Relaxed structures: SnPtSe4

In SnPtSe4, every Se atom was replaced by S or Te. Each began in the structure of SnPtSe4, and the atoms and the lattice relaxed within its symmetry.

SnPtS4 (C2/m), held on the lattice of SnPtSe4, relaxed in PBE+D3(BJ) (VASP):
{"group": "C2/m", "cell": {"a": 12.731, "b": 3.812, "c": 6.58, "beta": 120.64}, "sites": [["Pt", "2d", 0, 0.5, 0.5], ["S", "4i", 0.1129, 0, 0.4696], ["S", "4i", 0.1199, 0.5, 0.9268], ["Sn", "2a", 0, 0, 0]]}
